Relaxed structures: Mo5Ag2

One point defect at a time was put into Mo5Ag2: Ag vacancy; Mo-on-Ag antisite. The perfect cell has 35 atoms. Its lattice was held, and the atoms relaxed.

A neutral Ag vacancy in Mo5Ag2 (I4/mmm), 35-atom cell, relaxed in r2SCAN:
{"group": "I4", "cell": {"a": 7.061, "c": 22.736}, "sites": [["Ag", "2a", 0, 0, 0.9949], ["Ag", "8c", 0.0735, 0.7014, 0.9113], ["Ag", "8c", 0.1045, 0.7299, 0.4788], ["Mo", "2a", 0, 0, 0.1269], ["Mo", "2a", 0, 0, 0.2632], ["Mo", "2a", 0, 0, 0.5674], ["Mo", "2a", 0, 0, 0.7011], ["Mo", "2a", 0, 0, 0.8323], ["Mo", "8c", 0.0897, 0.7452, 0.3391], ["Mo", "8c", 0.0981, 0.7002, 0.7719], ["Mo", "8c", 0.1016, 0.6991, 0.2011], ["Mo", "8c", 0.1024, 0.7006, 0.6326], ["Mo", "8c", 0.1051, 0.6716, 0.0653]]}

A neutral Ag vacancy in Mo5Ag2 (I4/mmm), 35-atom cell, relaxed in PBEsol:
{"group": "I4", "cell": {"a": 7.021, "c": 22.426}, "sites": [["Ag", "2a", 0, 0, 0.5924], ["Ag", "8c", 0.0749, 0.6997, 0.5117], ["Ag", "8c", 0.1037, 0.7292, 0.0795], ["Mo", "2a", 0, 0, 0.1673], ["Mo", "2a", 0, 0, 0.3009], ["Mo", "2a", 0, 0, 0.4336], ["Mo", "2a", 0, 0, 0.7259], ["Mo", "2a", 0, 0, 0.8632], ["Mo", "8c", 0.0906, 0.7441, 0.9403], ["Mo", "8c", 0.0973, 0.6998, 0.3724], ["Mo", "8c", 0.1005, 0.6784, 0.6641], ["Mo", "8c", 0.1013, 0.6989, 0.8009], ["Mo", "8c", 0.1027, 0.7006, 0.2318]]}

A neutral Mo-on-Ag antisite in Mo5Ag2 (I4/mmm), 35-atom cell, relaxed in r2SCAN:
{"group": "I4", "cell": {"a": 7.061, "c": 22.736}, "sites": [["Ag", "2a", 0, 0, 0.9895], ["Ag", "8c", 0.0943, 0.7024, 0.9138], ["Ag", "8c", 0.0988, 0.7069, 0.4857], ["Mo", "2a", 0, 0, 0.1291], ["Mo", "2a", 0, 0, 0.2669], ["Mo", "2a", 0, 0, 0.3983], ["Mo", "2a", 0, 0, 0.5665], ["Mo", "2a", 0, 0, 0.6996], ["Mo", "2a", 0, 0, 0.8331], ["Mo", "8c", 0.095, 0.7077, 0.3364], ["Mo", "8c", 0.1004, 0.6994, 0.631], ["Mo", "8c", 0.1007, 0.7002, 0.7697], ["Mo", "8c", 0.1019, 0.7, 0.2007], ["Mo", "8c", 0.1064, 0.6959, 0.0671]]}

A neutral Mo-on-Ag antisite in Mo5Ag2 (I4/mmm), 35-atom cell, relaxed in PBEsol:
{"group": "I4", "cell": {"a": 7.021, "c": 22.426}, "sites": [["Ag", "2a", 0, 0, 0.5887], ["Ag", "8c", 0.0954, 0.7017, 0.5142], ["Ag", "8c", 0.0988, 0.7065, 0.0857], ["Mo", "2a", 0, 0, 0.1656], ["Mo", "2a", 0, 0, 0.2997], ["Mo", "2a", 0, 0, 0.4344], ["Mo", "2a", 0, 0, 0.729], ["Mo", "2a", 0, 0, 0.8672], ["Mo", "2a", 0, 0, 0.9996], ["Mo", "8c", 0.096, 0.7067, 0.9372], ["Mo", "8c", 0.1003, 0.6995, 0.2306], ["Mo", "8c", 0.1004, 0.7, 0.3699], ["Mo", "8c", 0.1017, 0.6999, 0.8005], ["Mo", "8c", 0.1045, 0.6967, 0.6659]]}
